Relaxed structures: C8H18N2O4

In C8H18N2O4, every N atom was replaced by P or As. Each began in the structure of C8H18N2O4, and the atoms and the lattice relaxed within its symmetry.

C8H18N2O4 (C2/m), relaxed in r2SCAN+D3(BJ):
{"group": "C2/m", "cell": {"a": 13.345, "b": 6.847, "c": 5.717, "beta": 102.26}, "sites": [["C", "4i", 0.1693, 0, 0.0443], ["C", "4i", 0.2488, 0.5, 0.1026], ["C", "8j", 0.0467, 0.3211, 0.4447], ["H", "4i", 0.0927, 0, 0.9309], ["H", "4i", 0.1336, 0.5, 0.7067], ["H", "4i", 0.1737, 0.5, 0.4384], ["H", "8j", 0.0249, 0.3205, 0.2496], ["H", "8j", 0.0954, 0.1953, 0.506], ["H", "8j", 0.1784, 0.1284, 0.1594], ["N", "4i", 0.1082, 0.5, 0.5168], ["O", "4i", 0.1561, 0.5, 0.993], ["O", "4i", 0.2238, 0, 0.672]]}

C8H18N2O4 (C2/m), relaxed in rVV10:
{"group": "C2/m", "cell": {"a": 13.297, "b": 6.854, "c": 5.816, "beta": 102.6}, "sites": [["C", "4i", 0.1618, 0, 0.0367], ["C", "4i", 0.2463, 0, 0.897], ["C", "8j", 0.0468, 0.3192, 0.4444], ["H", "4i", 0.0849, 0, 0.9202], ["H", "4i", 0.1364, 0.5, 0.7022], ["H", "4i", 0.1751, 0.5, 0.4356], ["H", "8j", 0.0237, 0.3182, 0.251], ["H", "8j", 0.0964, 0.1931, 0.505], ["H", "8j", 0.1698, 0.1296, 0.15], ["N", "4i", 0.1094, 0.5, 0.5144], ["O", "4i", 0.16, 0.5, 0.9896], ["O", "4i", 0.2202, 0, 0.6722]]}

C8H18N2O4 (C2/m), relaxed in r2SCAN+rVV10:
{"group": "C2/m", "cell": {"a": 13.356, "b": 6.796, "c": 5.707, "beta": 102.22}, "sites": [["C", "4i", 0.17, 0, 0.0469], ["C", "4i", 0.2485, 0.5, 0.1014], ["C", "8j", 0.0465, 0.3197, 0.444], ["H", "4i", 0.0931, 0, 0.9338], ["H", "4i", 0.1334, 0.5, 0.7067], ["H", "4i", 0.1737, 0.5, 0.4374], ["H", "8j", 0.0244, 0.3193, 0.2482], ["H", "8j", 0.0953, 0.1928, 0.505], ["H", "8j", 0.1794, 0.1296, 0.1625], ["N", "4i", 0.1081, 0.5, 0.516], ["O", "4i", 0.1557, 0.5, 0.9924], ["O", "4i", 0.2238, 0, 0.6728]]}

C8H18P2O4 (C2/m), relaxed in r2SCAN+D3(BJ):
{"group": "C2/m", "cell": {"a": 12.892, "b": 6.714, "c": 7.692, "beta": 108.45}, "sites": [["C", "4i", 0.1405, 0, 0.0285], ["C", "4i", 0.2328, 0, 0.9492], ["C", "8j", 0.0307, 0.2871, 0.4299], ["H", "4i", 0.062, 0, 0.9214], ["H", "4i", 0.1751, 0.5, 0.6363], ["H", "4i", 0.2373, 0.5, 0.28], ["H", "8j", 0.0267, 0.2862, 0.7094], ["H", "8j", 0.0809, 0.1531, 0.4462], ["H", "8j", 0.1471, 0.1318, 0.1142], ["O", "4i", 0.171, 0.5, 0.9603], ["O", "4i", 0.1983, 0, 0.7663], ["P", "4i", 0.1229, 0.5, 0.4441]]}

C8H18P2O4 (C2/m), relaxed in rVV10:
{"group": "C2/m", "cell": {"a": 12.914, "b": 6.724, "c": 7.723, "beta": 109.36}, "sites": [["C", "4i", 0.1406, 0, 0.0298], ["C", "4i", 0.234, 0, 0.9532], ["C", "8j", 0.0293, 0.2851, 0.4283], ["H", "4i", 0.0612, 0, 0.9202], ["H", "4i", 0.1783, 0.5, 0.6325], ["H", "4i", 0.2354, 0.5, 0.2764], ["H", "8j", 0.0306, 0.2836, 0.7112], ["H", "8j", 0.0802, 0.1507, 0.4442], ["H", "8j", 0.1471, 0.1326, 0.1158], ["O", "4i", 0.1684, 0.5, 0.9528], ["O", "4i", 0.199, 0, 0.7678], ["P", "4i", 0.1218, 0.5, 0.4391]]}

C8H18As2O4 (C2/m), relaxed in rVV10:
{"group": "C2/m", "cell": {"a": 13.045, "b": 6.868, "c": 8.057, "beta": 111.56}, "sites": [["As", "4i", 0.1248, 0.5, 0.4344], ["C", "4i", 0.1372, 0, 0.0188], ["C", "4i", 0.2314, 0, 0.9527], ["C", "8j", 0.0249, 0.2775, 0.4279], ["H", "4i", 0.0576, 0, 0.908], ["H", "4i", 0.1866, 0.5, 0.6377], ["H", "4i", 0.2381, 0.5, 0.2646], ["H", "8j", 0.0391, 0.2802, 0.7063], ["H", "8j", 0.0753, 0.1463, 0.4394], ["H", "8j", 0.1435, 0.1296, 0.1018], ["O", "4i", 0.1707, 0.5, 0.9511], ["O", "4i", 0.1963, 0, 0.7722]]}

C8H18As2O4 (C2/m), relaxed in r2SCAN+rVV10:
{"group": "C2/m", "cell": {"a": 12.948, "b": 6.841, "c": 8.026, "beta": 111.42}, "sites": [["As", "4i", 0.1248, 0.5, 0.4365], ["C", "4i", 0.1362, 0, 0.0154], ["C", "4i", 0.2305, 0, 0.9492], ["C", "8j", 0.0251, 0.2803, 0.4281], ["H", "4i", 0.0566, 0, 0.9052], ["H", "4i", 0.1854, 0.5, 0.6378], ["H", "4i", 0.2391, 0.5, 0.2668], ["H", "8j", 0.0389, 0.2839, 0.7057], ["H", "8j", 0.0749, 0.1485, 0.4388], ["H", "8j", 0.1428, 0.1294, 0.0984], ["O", "4i", 0.1721, 0.5, 0.9552], ["O", "4i", 0.1957, 0, 0.7703]]}
